Relaxed structures: MgSc2Ir

In MgSc2Ir, one Sc atom in 16 was replaced by Mn or Hf. All runs used one cell of 32 atoms, in which the atoms and the lattice relaxed.

MgSc2Ir (Fm-3m), relaxed in r2SCAN (VASP):
{"group": "Fm-3m", "cell": {"a": 6.673}, "sites": [["Ir", "4b", 0, 0, 0.5], ["Mg", "4a", 0, 0, 0], ["Sc", "8c", 0.25, 0.25, 0.25]]}

MgSc2Ir (Fm-3m), relaxed in PBEsol (Quantum ESPRESSO):
{"group": "Fm-3m", "cell": {"a": 6.614}, "sites": [["Ir", "4b", 0, 0, 0.5], ["Mg", "4a", 0, 0, 0], ["Sc", "8c", 0.25, 0.25, 0.25]]}

MgSc2Ir (Fm-3m), relaxed in SG4 (VASP):
{"group": "Fm-3m", "cell": {"a": 6.625}, "sites": [["Ir", "4b", 0, 0, 0.5], ["Mg", "4a", 0, 0, 0], ["Sc", "8c", 0.25, 0.25, 0.25]]}

Mn substituting for Sc in MgSc2Ir (Fm-3m), 1 in 16, spin-polarized, relaxed in r2SCAN (VASP):
{"group": "F-43m", "cell": {"a": 13.298}, "sites": [["Ir", "16e", 0.1243, 0.1243, 0.3757], ["Ir", "16e", 0.1263, 0.1263, 0.8737], ["Mg", "16e", 0.1193, 0.1193, 0.1193], ["Mg", "16e", 0.1259, 0.1259, 0.6259], ["Mn", "4a", 0, 0, 0], ["Sc", "4b", 0, 0, 0.5], ["Sc", "4c", 0.25, 0.25, 0.25], ["Sc", "4d", 0.25, 0.25, 0.75], ["Sc", "24f", 0, 0, 0.2496], ["Sc", "24g", 0.001, 0.25, 0.25]]}

Mn substituting for Sc in MgSc2Ir (Fm-3m), 1 in 16, spin-polarized, relaxed in PBEsol (Quantum ESPRESSO):
{"group": "F-43m", "cell": {"a": 13.172}, "sites": [["Ir", "16e", 0.1242, 0.1242, 0.3758], ["Ir", "16e", 0.1259, 0.1259, 0.8741], ["Mg", "16e", 0.119, 0.119, 0.119], ["Mg", "16e", 0.1257, 0.1257, 0.6257], ["Mn", "4a", 0, 0, 0], ["Sc", "4b", 0, 0, 0.5], ["Sc", "4c", 0.25, 0.25, 0.25], ["Sc", "4d", 0.25, 0.25, 0.75], ["Sc", "24f", 0, 0, 0.2496], ["Sc", "24g", 0.001, 0.25, 0.25]]}

Hf substituting for Sc in MgSc2Ir (Fm-3m), 1 in 16, relaxed in r2SCAN (VASP):
{"group": "F-43m", "cell": {"a": 13.347}, "sites": [["Hf", "4a", 0, 0, 0], ["Ir", "16e", 0.1218, 0.1218, 0.8782], ["Ir", "16e", 0.1251, 0.1251, 0.3749], ["Mg", "16e", 0.1246, 0.1246, 0.6246], ["Mg", "16e", 0.1255, 0.1255, 0.1255], ["Sc", "4b", 0, 0, 0.5], ["Sc", "4c", 0.25, 0.25, 0.25], ["Sc", "4d", 0.25, 0.25, 0.75], ["Sc", "24f", 0, 0, 0.25], ["Sc", "24g", 0.0002, 0.25, 0.25]]}

Hf substituting for Sc in MgSc2Ir (Fm-3m), 1 in 16, relaxed in PBEsol (Quantum ESPRESSO):
{"group": "F-43m", "cell": {"a": 13.234}, "sites": [["Hf", "4a", 0, 0, 0], ["Ir", "16e", 0.122, 0.122, 0.878], ["Ir", "16e", 0.1252, 0.1252, 0.3748], ["Mg", "16e", 0.1246, 0.1246, 0.6246], ["Mg", "16e", 0.1258, 0.1258, 0.1258], ["Sc", "4b", 0, 0, 0.5], ["Sc", "4c", 0.25, 0.25, 0.25], ["Sc", "4d", 0.25, 0.25, 0.75], ["Sc", "24f", 0, 0, 0.25], ["Sc", "24g", 0.0001, 0.25, 0.25]]}

Hf substituting for Sc in MgSc2Ir (Fm-3m), 1 in 16, relaxed in SG4 (VASP):
{"group": "F-43m", "cell": {"a": 13.253}, "sites": [["Hf", "4a", 0, 0, 0], ["Ir", "16e", 0.122, 0.122, 0.878], ["Ir", "16e", 0.1252, 0.1252, 0.3748], ["Mg", "16e", 0.1245, 0.1245, 0.6245], ["Mg", "16e", 0.1257, 0.1257, 0.1257], ["Sc", "4b", 0, 0, 0.5], ["Sc", "4c", 0.25, 0.25, 0.25], ["Sc", "4d", 0.25, 0.25, 0.75], ["Sc", "24f", 0, 0, 0.25], ["Sc", "24g", 0.0001, 0.25, 0.25]]}
